Crystal record: CaCo2SiSb (I4mm)

This crystal was built from CaCo2SiGe (I4mm) by replacing Ge by Sb.

Structure relaxed by r2SCAN in our DFT code. Relaxed separately: the hybrid HSE06 (our DFT code), PBEsol (our DFT code) and the machine-learned potential MACE-MPA-0.

Computing times, on virtual CPUs of a shared Intel Xeon server
Method | k-points | One run
r2SCAN (our DFT code) | 9×9×9 | 2.2 min on 1 CPU
r2SCAN (VASP) | 9×9×9 | not given
PBEsol (our DFT code) | 9×9×9 | 98 s on 1 CPU
rMS-RPBEl (VASP) | 9×9×9 | not given
r2SCAN (our DFT code, second run) | 9×9×9 | 91 s on 1 CPU
HSE06 (our DFT code) | 7×7×7 | 2.4 min on 4 CPUs
MACE-MPA-0 | n/a | under 1 s on 1 CPU
PBEsol+DMFT (w2dynamics) | 12×12×12 | not given
One run is the wall time to compute the 5-atom cell from scratch, at fixed geometry with those k-points, plus any analysis of its bands, orbitals and charges, which differs between methods. DMFT's k-points and times are for primitive cells, which can have fewer atoms, and one run covers its bands and all the iterations of its loop.

The properties listed below are for a state with no moment on Co. HSE06 tends to make a metal's bands too wide and its moments too large, so a GGA is often nearer to measurement. The density of states is a broadened average over interpolated bands, and can be 20% or more from the value at the Fermi level itself.

Tetragonal, I4mm (No. 107), with a = 3.975 Å, c = 10.770 Å
Si 2a (0, 0, 0.6390)
Ca 2a (0, 0, 0.0137)
Co 4b (0, 1/2, 0.2347)
Sb 2a (0, 0, 0.3731)

At 0 K, r2SCAN finds no imaginary vibration at the zone centre.

Formation energy (eV/atom): r2SCAN gives −0.414, HSE06 gives −0.285, PBEsol gives −0.516, MACE-MPA-0 gives −0.466
Volume per atom (Å³): r2SCAN gives 17.02, HSE06 gives 16.77, PBEsol gives 16.67, MACE-MPA-0 gives 16.99
Bulk modulus (GPa): PBEsol gives 101, MACE-MPA-0 gives 81
Density of states at E_F (states/eV per atom): r2SCAN gives 0.54, HSE06 gives 0.23, PBEsol gives 0.62
Shear modulus (GPa): PBEsol gives 58, MACE-MPA-0 gives 46
Debye temperature from elasticity (K): PBEsol gives 400, MACE-MPA-0 gives 357
Highest phonon at Γ (cm⁻¹): r2SCAN gives 388, HSE06 gives 387, PBEsol gives 395, MACE-MPA-0 gives 330

It has no band gap in r2SCAN, and the states at the Fermi level are mainly Co d. It has none in HSE06 either. Dynamical mean-field theory (PBEsol+DMFT in w2dynamics; U = 7.3 eV and J = 0.88 eV on Co d; a static U of 2 eV on Sb p) describes the paramagnet at 600 K. Such results depend on U and J, and some true Mott insulators stay metals. The paramagnet is a Fermi liquid. It has a mass enhancement of 1.4 and no large unscreened d moment.